Relaxed structures: K2NiAs2

In K2NiAs2, every K atom was replaced by Li or Na. Each began in the structure of K2NiAs2, and the atoms and the lattice relaxed within its symmetry.

K2NiAs2 (Cmcm), relaxed in PBE (VASP):
{"group": "Cmcm", "cell": {"a": 6.668, "b": 14.129, "c": 5.808}, "sites": [["As", "8g", 0.1839, 0.1004, 0.75], ["K", "4c", 0, 0.2078, 0.25], ["K", "4c", 0, 0.412, 0.75], ["Ni", "4a", 0, 0, 0]]}

K2NiAs2 (Cmcm), relaxed in LDA (SIESTA):
{"group": "Cmcm", "cell": {"a": 6.238, "b": 13.594, "c": 5.558}, "sites": [["As", "8g", 0.1973, 0.103, 0.75], ["K", "4c", 0, 0.2042, 0.25], ["K", "4c", 0, 0.4074, 0.75], ["Ni", "4a", 0, 0, 0]]}

Li2NiAs2 (Cmcm), relaxed in PBE (VASP):
{"group": "Cmcm", "cell": {"a": 5.393, "b": 12.72, "c": 4.906}, "sites": [["As", "8g", 0.2363, 0.3829, 0.25], ["Li", "4c", 0, 0.1928, 0.25], ["Li", "4c", 0, 0.4291, 0.75], ["Ni", "4a", 0, 0, 0]]}

Na2NiAs2 (Cmcm), relaxed in PBE (VASP):
{"group": "Cmcm", "cell": {"a": 5.989, "b": 13.428, "c": 5.326}, "sites": [["As", "8g", 0.2088, 0.1125, 0.75], ["Na", "4c", 0, 0.2032, 0.25], ["Na", "4c", 0, 0.4196, 0.75], ["Ni", "4a", 0, 0, 0]]}

Na2NiAs2 (Cmcm), relaxed in LDA (SIESTA):
{"group": "Cmcm", "cell": {"a": 5.655, "b": 13.259, "c": 5.068}, "sites": [["As", "8g", 0.231, 0.1109, 0.75], ["Na", "4c", 0, 0.2011, 0.25], ["Na", "4c", 0, 0.417, 0.75], ["Ni", "4a", 0, 0, 0]]}
